Crystal record: Eu2Cu2Cd (P4/mbm)

The starting structure is that of Tb2Cu2Cd (P4/mbm), with Tb replaced by Eu.

VASP relaxed the atoms and the lattice in PBE+U, with PBE PAW potentials (Cu, Cd, Eu), a 520 eV cutoff, Gaussian smearing of 0.1 eV, U = 6 eV on Eu f and 4×4×7 k-points along the computed cell's own vectors. The spins are collinear and spin–orbit coupling is left out, so no moment has an orbital part. An atom's moment is the part within a sphere round it, so the atoms' moments needn't add up to the cell's. In a test, a search of spin orders like the one below ended with antiparallel spins for three in four known antiferromagnets, and with parallel ones for seven in eight ferromagnets.

Computing times, on virtual CPUs of a shared server
Method | k-points | Work | Runs | Total CPU time
PBE+U (VASP) | 4×4×7 | 1 cell of 10 atoms, relaxed | 13 | 66 h
A total includes any relaxation, mostly from another method's geometry, and further runs for band edges, spin states, other properties or references, whose cells and meshes can differ.

The PBE+U formation energy is against the pure elements, each relaxed by the same method, and has no fitted corrections. In a test on known compounds, such values lay typically 0.05 eV per atom from measured enthalpies, and over 0.18 in one case of ten. It doesn't show whether the crystal is stable against other compounds.

Net spin moment of the 10-atom cell: PBE+U gives 29.06 μB
Formation energy: PBE+U gives −0.166 eV/atom
Volume: PBE+U gives 25.48 Å³ per atom

In PBE+U the state given has parallel spins, and no gap or one of under 0.1 eV. Its spins started with sizes of 7 μB on Eu. The crystal was first relaxed from a start with parallel spins, and two other patterns of signs were then tried at that geometry. The first state is the one given. The nearest other had antiparallel spins that cancel, and lay 9 meV per atom of Eu above it. So small a difference leaves the true order open. The relaxation kept the symmetry of the atoms and their starting spins. Any distortions of under 0.02 Å were then averaged out.

The crystal is tetragonal (P4/mbm). Its 10-atom cell in extended XYZ format, in Å:
10
Lattice="7.7559 0 0 0 7.7559 0 0 0 4.2363" pbc="T T T"
Cu 0.878 4.756 0
Cu 6.878 3 0
Cu 4.756 6.878 0
Cu 3 0.878 0
Cd 0 0 0
Cd 3.878 3.878 0
Eu 5.278 1.4 2.118
Eu 2.478 6.356 2.118
Eu 1.4 2.478 2.118
Eu 6.356 5.278 2.118

Spin moments in μB, in the same order of atoms:
PBE+U: −0.01 −0.01 −0.01 −0.01 0.01 0.01 6.76 6.76 6.76 6.76